Relaxed structures: TiCoCuAl

Films of TiCoCuAl with (110) faces were cut to different thicknesses. Each has the bulk's composition, and bare surfaces. The in-plane lattice was held at the bulk's, and all atoms relaxed.

TiCoCuAl (P4mm), relaxed in RPBE (SIESTA):
{"group": "P4mm", "cell": {"a": 2.865, "c": 6.579}, "sites": [["Al", "1a", 0, 0, 0.7634], ["Co", "1b", 0.5, 0.5, 0.9894], ["Cu", "1b", 0.5, 0.5, 0.5187], ["Ti", "1a", 0, 0, 0.2284]]}

The (110) surface of TiCoCuAl (P4mm), 4.0 Å film, relaxed in PBEsol (VASP):
8
Lattice="6.4257 0 0 0 3.9683 0 0 0 14.9819" pbc="T T F"
Al 1.473 1.984 6.341
Ti 5.09 1.984 6.404
Cu 3.122 0 6.739
Co 6.379 0 6.673
Cu 3.122 1.984 8.243
Co 6.379 1.984 8.309
Al 1.473 0 8.641
Ti 5.09 0 8.578

The (110) surface of TiCoCuAl (P4mm), 4.0 Å film, relaxed in RPBE (SIESTA):
8
Lattice="6.5797 0 0 0 4.0514 0 0 0 14.9819" pbc="T T F"
Al 1.49 2.026 6.274
Ti 5.239 2.026 6.4
Co 6.568 0 6.647
Cu 3.153 0 6.7
Cu 3.153 2.026 8.282
Co 6.568 2.026 8.335
Ti 5.239 0 8.582
Al 1.49 0 8.708

The (110) surface of TiCoCuAl (P4mm), 5.9 Å film, relaxed in PBEsol (VASP):
12
Lattice="6.4257 0 0 0 3.9683 0 0 0 16.9639" pbc="T T F"
Ti 5.109 1.984 6.333
Al 1.489 1.984 6.422
Cu 3.117 0 6.641
Co 6.415 0 6.646
Al 1.484 0 8.482
Ti 4.955 0 8.482
Cu 3.203 1.984 8.482
Co 6.29 1.984 8.482
Cu 3.117 0 10.323
Co 6.415 0 10.318
Al 1.489 1.984 10.542
Ti 5.109 1.984 10.631

The (110) surface of TiCoCuAl (P4mm), 5.9 Å film, relaxed in RPBE (SIESTA):
12
Lattice="6.5797 0 0 0 4.0514 0 0 0 16.9639" pbc="T T F"
Ti 5.253 2.026 6.297
Al 1.51 2.026 6.375
Co 0.005 0 6.602
Cu 3.176 0 6.577
Al 1.509 0 8.482
Ti 5.078 0 8.482
Cu 3.259 2.026 8.482
Co 6.455 2.026 8.482
Co 0.005 0 10.362
Cu 3.176 0 10.387
Al 1.51 2.026 10.589
Ti 5.253 2.026 10.667

The (110) surface of TiCoCuAl (P4mm), 7.9 Å film, relaxed in PBEsol (VASP):
16
Lattice="6.4257 0 0 0 3.9683 0 0 0 18.9458" pbc="T T F"
Ti 5.133 1.984 6.335
Al 1.494 1.984 6.383
Cu 3.077 0 6.612
Co 0.023 0 6.658
Ti 4.943 0 8.417
Cu 3.15 1.984 8.377
Al 1.511 0 8.535
Co 6.371 1.984 8.458
Al 1.511 1.984 10.411
Co 6.371 0 10.488
Ti 4.943 1.984 10.529
Cu 3.15 0 10.569
Co 0.023 1.984 12.288
Cu 3.077 1.984 12.334
Al 1.494 0 12.562
Ti 5.133 0 12.611

The (110) surface of TiCoCuAl (P4mm), 7.9 Å film, relaxed in RPBE (SIESTA):
16
Lattice="6.5797 0 0 0 4.0514 0 0 0 18.9458" pbc="T T F"
Al 1.515 2.026 6.312
Ti 5.272 2.026 6.288
Cu 3.135 0 6.532
Co 0.046 0 6.596
Ti 5.068 0 8.395
Cu 3.209 2.026 8.37
Co 6.539 2.026 8.441
Al 1.536 0 8.519
Al 1.536 2.026 10.427
Co 6.539 0 10.505
Cu 3.209 0 10.575
Ti 5.068 2.026 10.551
Co 0.046 2.026 12.35
Cu 3.135 2.026 12.414
Al 1.515 0 12.634
Ti 5.272 0 12.658

The (110) surface of TiCoCuAl (P4mm), 9.9 Å film, relaxed in PBEsol (VASP):
20
Lattice="6.4257 0 0 0 3.9683 0 0 0 20.9278" pbc="T T F"
Al 1.494 1.984 6.365
Ti 5.127 1.984 6.378
Cu 3.078 0 6.605
Co 0.038 0 6.651
Ti 4.945 0 8.414
Cu 3.113 1.984 8.376
Al 1.506 0 8.517
Co 6.404 1.984 8.473
Co 0.025 0 10.464
Cu 3.129 0 10.464
Al 1.535 1.984 10.464
Ti 4.947 1.984 10.464
Al 1.506 0 12.411
Ti 4.945 0 12.514
Co 6.404 1.984 12.455
Cu 3.113 1.984 12.552
Co 0.038 0 14.276
Cu 3.078 0 14.323
Al 1.494 1.984 14.563
Ti 5.127 1.984 14.55

The (110) surface of TiCoCuAl (P4mm), 9.9 Å film, relaxed in RPBE (SIESTA):
20
Lattice="6.5797 0 0 0 4.0514 0 0 0 20.9278" pbc="T T F"
Al 1.515 2.026 6.278
Ti 5.271 2.026 6.306
Cu 3.134 0 6.506
Co 0.06 0 6.57
Ti 5.067 0 8.369
Cu 3.177 2.026 8.351
Co 6.57 2.026 8.434
Al 1.532 0 8.484
Co 0.031 0 10.464
Cu 3.198 0 10.464
Al 1.558 2.026 10.464
Ti 5.066 2.026 10.464
Al 1.532 0 12.444
Co 6.57 2.026 12.494
Ti 5.067 0 12.558
Cu 3.177 2.026 12.577
Co 0.06 0 14.357
Cu 3.134 0 14.421
Ti 5.271 2.026 14.622
Al 1.515 2.026 14.65
